Computed properties of LuHfZr2N (P4/mmm)

LuHfZr2N was modelled from ScHfZr2N (P4/mmm) by replacing Sc by Lu.

The geometry is from r2SCAN (our DFT code, 500 eV cutoff) under symmetry constraints. Values from PBEsol (our DFT code) follow a separate relaxation.

Computing times, on virtual CPUs of a shared AMD EPYC server
Method | k-points | One run
r2SCAN (our DFT code) | 8×8×8 | 49 s on 1 CPU
PBEsol (our DFT code) | 8×8×8 | 33 s on 1 CPU
MS2 (VASP) | 8×8×8 | not given
mBEEF (VASP) | 8×8×8 | not given
HSE06 (our DFT code) | 7×7×7 | 43 s on 4 CPUs
HSEsol+SOC (our DFT code) | 7×7×7 | 95 s on 16 CPUs
One run is the wall time to compute the 5-atom cell from scratch, at fixed geometry with those k-points, plus any analysis of its bands, orbitals and charges, which differs between methods.

The plasma energy is the unscreened one, from the bands' slopes on the Fermi surface, which was sampled on a fine grid of its own, and not on the k-mesh. It is not the plasmon's energy, which is shifted by transitions between bands. Among metals that have been measured, Drude fits to optical data mostly come within 10% of such values for simple and noble metals. They are up to about 40% lower for transition metals and their compounds, and lower still for strongly correlated ones. The mean over directions is a root mean square. Spin-orbit coupling can matter with Hf: in tests on metals with 5d elements, it lowered the plasma energy by 5% typically and 17% at most. The product ρλ of resistivity and mean free path follows from the Fermi surface alone, which was sampled on a fine grid of its own, and not on the k-mesh. It assumes one mean free path λ for all electrons, and gives neither ρ nor λ by itself. The smaller it is, the less resistivity a thin film's or wire's surfaces add. As a guide to real films it is rough: among metals that have been measured, fits to resistivity against thickness match it for some, and are larger for most, at times tenfold. The mean over directions is a harmonic one. Spin-orbit coupling can matter with Hf: in tests on W and Pt, it raised ρλ by 10 to 25%.

The crystal is tetragonal, P4/mmm (No. 123), with a = 4.667 Å, c = 4.442 Å. Its sites are N 1d (1/2, 1/2, 1/2); Lu 1a (0, 0, 0); Zr 2e (0, 1/2, 1/2); Hf 1c (1/2, 1/2, 0).

Property | r2SCAN | PBEsol
Formation energy (eV/atom) | −0.705 | −0.719
Volume per atom (Å³) | 19.35 | 18.71
Drude plasma energy (mean over directions), in eV | 3.63 | 4.01
Resistivity times mean free path, ρλ (mean over directions), in 10⁻¹⁶ Ω m² | 13.5 | 11.5

It has no band gap in r2SCAN, and the states at the Fermi level are mainly Zr d and Lu d. It has none in HSE06 or HSEsol+SOC either.

At 0 K, PBEsol in the program VASP finds no imaginary vibration at the zone centre.